Relaxed structures: InGa3Al2N6

In InGa3Al2N6, one Ga atom in 12 (site 1 of 3) was replaced by Cd or Hg. All runs used one cell of 48 atoms, in which the atoms and the lattice relaxed.

InGa3Al2N6 (P3m1), relaxed in r2SCAN (VASP):
{"group": "P3m1", "cell": {"a": 3.214, "c": 15.757}, "sites": [["Al", "1a", 0, 0, 0.0072], ["Al", "1a", 0, 0, 0.3279], ["Ga", "1c", "2/3", "1/3", 0.168], ["Ga", "1c", "2/3", "1/3", 0.4883], ["Ga", "1c", "2/3", "1/3", 0.8473], ["In", "1a", 0, 0, 0.6686], ["N", "1a", 0, 0, 0.1269], ["N", "1a", 0, 0, 0.4476], ["N", "1a", 0, 0, 0.807], ["N", "1c", "2/3", "1/3", 0.2923], ["N", "1c", "2/3", "1/3", 0.6108], ["N", "1c", "2/3", "1/3", 0.9717]]}

InGa3Al2N6 (P3m1), relaxed in PBEsol (VASP):
{"group": "P3m1", "cell": {"a": 3.211, "c": 15.741}, "sites": [["Al", "1a", 0, 0, 0.6721], ["Al", "1a", 0, 0, 0.9931], ["Ga", "1c", "2/3", "1/3", 0.1532], ["Ga", "1c", "2/3", "1/3", 0.5113], ["Ga", "1c", "2/3", "1/3", 0.832], ["In", "1a", 0, 0, 0.3313], ["N", "1a", 0, 0, 0.1931], ["N", "1a", 0, 0, 0.5518], ["N", "1a", 0, 0, 0.8729], ["N", "1c", "2/3", "1/3", 0.0289], ["N", "1c", "2/3", "1/3", 0.3891], ["N", "1c", "2/3", "1/3", 0.7079]]}

Cd substituting for Ga (site 1 of 3) in InGa3Al2N6 (P3m1), 1 in 12, relaxed in r2SCAN (VASP):
{"group": "P3m1", "cell": {"a": 6.448, "c": 15.862}, "sites": [["Al", "1c", "2/3", "1/3", 0.6724], ["Al", "1c", "2/3", "1/3", 0.9926], ["Al", "3d", 0.1663, 0.3326, 0.6728], ["Al", "3d", 0.1666, 0.3332, 0.9893], ["Cd", "1a", 0, 0, 0.1498], ["Ga", "1a", 0, 0, 0.5131], ["Ga", "1a", 0, 0, 0.8329], ["Ga", "3d", 0.0027, 0.5013, 0.1528], ["Ga", "3d", 0.5002, 0.0003, 0.8304], ["Ga", "3d", 0.5005, 0.0011, 0.5136], ["In", "1c", "2/3", "1/3", 0.3304], ["In", "3d", 0.1681, 0.3362, 0.3331], ["N", "1a", 0, 0, 0.0127], ["N", "1a", 0, 0, 0.3904], ["N", "1a", 0, 0, 0.7077], ["N", "1c", "2/3", "1/3", 0.1931], ["N", "1c", "2/3", "1/3", 0.5534], ["N", "1c", "2/3", "1/3", 0.8725], ["N", "3d", 0.0009, 0.5004, 0.028], ["N", "3d", 0.1665, 0.333, 0.553], ["N", "3d", 0.1685, 0.3369, 0.87], ["N", "3d", 0.1808, 0.3616, 0.2001], ["N", "3d", 0.5003, 0.0006, 0.7066], ["N", "3d", 0.5015, 0.0029, 0.3918]]}

Cd substituting for Ga (site 1 of 3) in InGa3Al2N6 (P3m1), 1 in 12, relaxed in PBEsol (VASP):
{"group": "P3m1", "cell": {"a": 6.44, "c": 15.84}, "sites": [["Al", "1c", "2/3", "1/3", 0.6724], ["Al", "1c", "2/3", "1/3", 0.9928], ["Al", "3d", 0.1663, 0.3326, 0.6729], ["Al", "3d", 0.1668, 0.3335, 0.9898], ["Cd", "1a", 0, 0, 0.1499], ["Ga", "1a", 0, 0, 0.5128], ["Ga", "1a", 0, 0, 0.8331], ["Ga", "3d", 0.0024, 0.5012, 0.1531], ["Ga", "3d", 0.5001, 0.0003, 0.8305], ["Ga", "3d", 0.5005, 0.001, 0.5133], ["In", "1c", "2/3", "1/3", 0.3302], ["In", "3d", 0.1681, 0.3362, 0.3327], ["N", "1a", 0, 0, 0.0133], ["N", "1a", 0, 0, 0.3901], ["N", "1a", 0, 0, 0.708], ["N", "1c", "2/3", "1/3", 0.1932], ["N", "1c", "2/3", "1/3", 0.5529], ["N", "1c", "2/3", "1/3", 0.8722], ["N", "3d", 0.0009, 0.5004, 0.0286], ["N", "3d", 0.1665, 0.333, 0.5525], ["N", "3d", 0.1684, 0.3369, 0.8698], ["N", "3d", 0.1805, 0.3611, 0.1999], ["N", "3d", 0.5003, 0.0006, 0.7068], ["N", "3d", 0.5014, 0.0029, 0.3916]]}

Hg substituting for Ga (site 1 of 3) in InGa3Al2N6 (P3m1), 1 in 12, relaxed in r2SCAN (VASP):
{"group": "P3m1", "cell": {"a": 6.452, "c": 15.884}, "sites": [["Al", "1c", "2/3", "1/3", 0.6722], ["Al", "1c", "2/3", "1/3", 0.9923], ["Al", "3d", 0.1663, 0.3325, 0.6726], ["Al", "3d", 0.1673, 0.3347, 0.9887], ["Ga", "1a", 0, 0, 0.5133], ["Ga", "1a", 0, 0, 0.8327], ["Ga", "3d", 0.0015, 0.5007, 0.1527], ["Ga", "3d", 0.5002, 0.0004, 0.83], ["Ga", "3d", 0.5006, 0.0012, 0.5137], ["Hg", "1a", 0, 0, 0.1483], ["In", "1c", "2/3", "1/3", 0.3309], ["In", "3d", 0.1682, 0.3363, 0.3344], ["N", "1a", 0, 0, 0.0096], ["N", "1a", 0, 0, 0.3906], ["N", "1a", 0, 0, 0.7077], ["N", "1c", "2/3", "1/3", 0.1931], ["N", "1c", "2/3", "1/3", 0.5536], ["N", "1c", "2/3", "1/3", 0.8724], ["N", "3d", 0.0011, 0.5005, 0.028], ["N", "3d", 0.1665, 0.333, 0.5531], ["N", "3d", 0.1687, 0.3374, 0.8697], ["N", "3d", 0.1834, 0.3667, 0.2013], ["N", "3d", 0.5003, 0.0006, 0.7065], ["N", "3d", 0.5018, 0.0035, 0.3922]]}

Hg substituting for Ga (site 1 of 3) in InGa3Al2N6 (P3m1), 1 in 12, relaxed in PBEsol (VASP):
{"group": "P3m1", "cell": {"a": 6.445, "c": 15.863}, "sites": [["Al", "1c", "2/3", "1/3", 0.6722], ["Al", "1c", "2/3", "1/3", 0.9926], ["Al", "3d", 0.1663, 0.3325, 0.6727], ["Al", "3d", 0.1675, 0.335, 0.9892], ["Ga", "1a", 0, 0, 0.513], ["Ga", "1a", 0, 0, 0.8328], ["Ga", "3d", 0.0013, 0.5006, 0.153], ["Ga", "3d", 0.5002, 0.0004, 0.8301], ["Ga", "3d", 0.5006, 0.0012, 0.5135], ["Hg", "1a", 0, 0, 0.1483], ["In", "1c", "2/3", "1/3", 0.3307], ["In", "3d", 0.1682, 0.3363, 0.334], ["N", "1a", 0, 0, 0.0101], ["N", "1a", 0, 0, 0.3904], ["N", "1a", 0, 0, 0.708], ["N", "1c", "2/3", "1/3", 0.1933], ["N", "1c", "2/3", "1/3", 0.5531], ["N", "1c", "2/3", "1/3", 0.8722], ["N", "3d", 0.001, 0.5005, 0.0285], ["N", "3d", 0.1665, 0.333, 0.5526], ["N", "3d", 0.1686, 0.3373, 0.8695], ["N", "3d", 0.1829, 0.3658, 0.2011], ["N", "3d", 0.5003, 0.0006, 0.7068], ["N", "3d", 0.5017, 0.0035, 0.392]]}
